Trigonal K5CuBi2 from first principles

K5CuBi2 was modelled from Cs5CuBi2 (R-3m) by replacing Cs by K.

HSE06: hybrid DFT (VASP), gave the structure
r2SCAN: meta-GGA DFT (VASP), relaxed for itself
PET-OMat-S: machine-learned potential, relaxed for itself
r2SCANh: hybrid DFT (VASP), at the HSE06 geometry

Computing times, on virtual CPUs of a shared Intel Xeon server
Method | k-points | One run
HSE06 (VASP) | 3×3×3 | 5.4 min on 12 CPUs
r2SCAN (VASP) | 4×4×4 | 3.5 min on 4 CPUs
r2SCANh (VASP) | 3×3×3 | 3.5 min on 16 CPUs
PET-OMat-S | n/a | under 1 s on 1 CPU
One run is the wall time to compute the 8-atom cell from scratch, at fixed geometry with those k-points, plus any analysis of its bands, orbitals and charges, which differs between methods. Semilocal runs correct the energies, forces and stresses of HSE06 (VASP) for a coarse k-mesh, and a single run's time leaves them out.

Spin-orbit coupling is left out of the properties listed below, though the crystal holds Bi. r2SCANh is a global hybrid on r2SCAN. The HSE06 k-mesh is coarse, which can put its gap about 0.05 eV off.

{"space_group": "R-3m (No. 166, hexagonal axes)", "abc_angstrom": [6.065, 6.065, 28.878], "angles": [90, 90, 120], "sites": [["Cu", "3b", 0, 0, 0.5], ["K", "3a", 0, 0, 0], ["K", "6c", 0, 0, 0.1339], ["K", "6c", 0, 0, 0.2827], ["Bi", "6c", 0, 0, 0.4107]]}

Property | Method and value
Band gap (eV) | HSE06 gives 0.72, r2SCAN gives 0.70, r2SCANh gives 1.02
Formation energy (eV/atom) | HSE06 gives −0.378, r2SCAN gives −0.417, PET-OMat-S gives −0.292
Volume per atom (Å³) | HSE06 gives 38.33, r2SCAN gives 37.56, PET-OMat-S gives 38.98
Bulk modulus (GPa) | PET-OMat-S gives 14
Harmonic-mean electron mass (m_e) | r2SCAN gives 0.165
Shear modulus (GPa) | PET-OMat-S gives 6

In HSE06 the gap is indirect; the conduction edge is mainly Bi s, K s and Cu d. LDA in the program GPAW disagrees on the band gap, giving 0.14 eV. BEEF-vdW typically makes a semiconductor's gap 0.9 eV too narrow. BEEF-vdW in the program VASP disagrees on the band gap, giving 0.16 eV. mBJ in the program VASP has no result, as it failed a test of convergence.

At 0 K, PBEsol in the program VASP finds no imaginary vibration at the zone centre.